Relaxed structures: Na3AlP2

In Na3AlP2, every Na atom was replaced by Li, K or In. Each began in the structure of Na3AlP2, and the atoms and the lattice relaxed within its symmetry.

Na3AlP2 (Ibam), relaxed in r2SCAN:
{"group": "Ibam", "cell": {"a": 6.758, "b": 13.198, "c": 6.003}, "sites": [["Al", "4b", 0, 0.5, 0.25], ["Na", "4a", 0, 0, 0.25], ["Na", "8j", 0.1883, 0.3092, 0.5], ["P", "8j", 0.1975, 0.3987, 0]]}

Na3AlP2 (Ibam), relaxed in PBEsol:
{"group": "Ibam", "cell": {"a": 6.733, "b": 13.185, "c": 6.003}, "sites": [["Al", "4b", 0, 0.5, 0.25], ["Na", "4a", 0, 0, 0.25], ["Na", "8j", 0.1885, 0.3089, 0.5], ["P", "8j", 0.198, 0.3983, 0]]}

Na3AlP2 (Ibam), relaxed in r2SCAN+SOC:
{"group": "Ibam", "cell": {"a": 6.758, "b": 13.197, "c": 6.003}, "sites": [["Al", "4b", 0, 0.5, 0.25], ["Na", "4a", 0, 0, 0.25], ["Na", "8j", 0.1882, 0.3092, 0.5], ["P", "8j", 0.1975, 0.3987, 0]]}

Na3AlP2 (Ibam), relaxed in PBE0:
{"group": "Ibam", "cell": {"a": 6.768, "b": 13.176, "c": 6.022}, "sites": [["Al", "4b", 0, 0.5, 0.25], ["Na", "4a", 0, 0, 0.25], ["Na", "8j", 0.1858, 0.3081, 0.5], ["P", "8j", 0.1968, 0.3991, 0]]}

Na3AlP2 (Ibam), relaxed in HSE06:
{"group": "Ibam", "cell": {"a": 6.774, "b": 13.183, "c": 6.024}, "sites": [["Al", "4b", 0, 0.5, 0.25], ["Na", "4a", 0, 0, 0.25], ["Na", "8j", 0.1853, 0.308, 0.5], ["P", "8j", 0.1968, 0.3991, 0]]}

Li3AlP2 (Ibam), relaxed in PBEsol:
{"group": "Ibam", "cell": {"a": 5.428, "b": 12.417, "c": 5.683}, "sites": [["Al", "4b", 0, 0.5, 0.25], ["Li", "4a", 0, 0, 0.25], ["Li", "8j", 0.2358, 0.1817, 0], ["P", "8j", 0.2321, 0.3839, 0]]}

Li3AlP2 (Ibam), relaxed in r2SCAN+SOC:
{"group": "Ibam", "cell": {"a": 5.499, "b": 12.47, "c": 5.727}, "sites": [["Al", "4b", 0, 0.5, 0.25], ["Li", "4a", 0, 0, 0.25], ["Li", "8j", 0.2449, 0.1836, 0], ["P", "8j", 0.2297, 0.3857, 0]]}

Li3AlP2 (Ibam), relaxed in HSE06:
{"group": "Ibam", "cell": {"a": 5.449, "b": 12.431, "c": 5.732}, "sites": [["Al", "4b", 0, 0.5, 0.25], ["Li", "4a", 0, 0, 0.25], ["Li", "8j", 0.2389, 0.1832, 0], ["P", "8j", 0.2303, 0.3852, 0]]}

K3AlP2 (Ibam), relaxed in PBEsol:
{"group": "Ibam", "cell": {"a": 7.634, "b": 13.977, "c": 6.381}, "sites": [["Al", "4b", 0, 0.5, 0.25], ["K", "4a", 0, 0, 0.25], ["K", "8j", 0.1977, 0.3166, 0.5], ["P", "8j", 0.1776, 0.4102, 0]]}

K3AlP2 (Ibam), relaxed in r2SCAN+SOC:
{"group": "Ibam", "cell": {"a": 7.678, "b": 14.109, "c": 6.406}, "sites": [["Al", "4b", 0, 0.5, 0.25], ["K", "4a", 0, 0, 0.25], ["K", "8j", 0.2022, 0.3174, 0.5], ["P", "8j", 0.1754, 0.4106, 0]]}

K3AlP2 (Ibam), relaxed in PBE0:
{"group": "Ibam", "cell": {"a": 7.706, "b": 14.075, "c": 6.419}, "sites": [["Al", "4b", 0, 0.5, 0.25], ["K", "4a", 0, 0, 0.25], ["K", "8j", 0.1972, 0.3166, 0.5], ["P", "8j", 0.1754, 0.4112, 0]]}

K3AlP2 (Ibam), relaxed in HSE06:
{"group": "Ibam", "cell": {"a": 7.714, "b": 14.085, "c": 6.425}, "sites": [["Al", "4b", 0, 0.5, 0.25], ["K", "4a", 0, 0, 0.25], ["K", "8j", 0.1969, 0.3164, 0.5], ["P", "8j", 0.1754, 0.4113, 0]]}

In3AlP2 (Ibam), relaxed in PBEsol:
{"group": "Ibam", "cell": {"a": 6.542, "b": 11.755, "c": 7.157}, "sites": [["Al", "4b", 0, 0.5, 0.25], ["In", "4a", 0, 0, 0.25], ["In", "8j", 0.2008, 0.1644, 0], ["P", "8j", 0.1024, 0.3748, 0]]}

In3AlP2 (Ibam), relaxed in r2SCAN+SOC:
{"group": "Ibam", "cell": {"a": 6.708, "b": 11.757, "c": 7.24}, "sites": [["Al", "4b", 0, 0.5, 0.25], ["In", "4a", 0, 0, 0.25], ["In", "8j", 0.1918, 0.1638, 0], ["P", "8j", 0.0822, 0.372, 0]]}

In3AlP2 (Ibam), relaxed in HSE06:
{"group": "Ibam", "cell": {"a": 6.682, "b": 11.758, "c": 7.212}, "sites": [["Al", "4b", 0, 0.5, 0.25], ["In", "4a", 0, 0, 0.25], ["In", "8j", 0.1971, 0.1648, 0], ["P", "8j", 0.0895, 0.3736, 0]]}

In3AlP2 (Ibam), held on the lattice of Na3AlP2, relaxed in r2SCAN:
{"group": "Ibam", "cell": {"a": 6.759, "b": 13.197, "c": 6.003}, "sites": [["Al", "4b", 0, 0.5, 0.25], ["In", "4a", 0, 0, 0.25], ["In", "8j", 0.2373, 0.1767, 0], ["P", "8j", 0.1494, 0.384, 0]]}

In3AlP2 (Ibam), held on the lattice of Na3AlP2, relaxed in PBEsol:
{"group": "Ibam", "cell": {"a": 6.733, "b": 13.184, "c": 6.003}, "sites": [["Al", "4b", 0, 0.5, 0.25], ["In", "4a", 0, 0, 0.25], ["In", "8j", 0.2485, 0.3193, 0.5], ["P", "8j", 0.1773, 0.3911, 0]]}

In3AlP2 (Ibam), held on the lattice of Na3AlP2, relaxed in r2SCAN+SOC:
{"group": "Ibam", "cell": {"a": 6.759, "b": 13.197, "c": 6.003}, "sites": [["Al", "4b", 0, 0.5, 0.25], ["In", "4a", 0, 0, 0.25], ["In", "8j", 0.2368, 0.1765, 0], ["P", "8j", 0.1479, 0.3835, 0]]}

In3AlP2 (Ibam), held on the lattice of Na3AlP2, relaxed in HSE06:
{"group": "Ibam", "cell": {"a": 6.79, "b": 13.176, "c": 6.023}, "sites": [["Al", "4b", 0, 0.5, 0.25], ["In", "4a", 0, 0, 0.25], ["In", "8j", 0.2485, 0.1794, 0], ["P", "8j", 0.1695, 0.3909, 0]]}
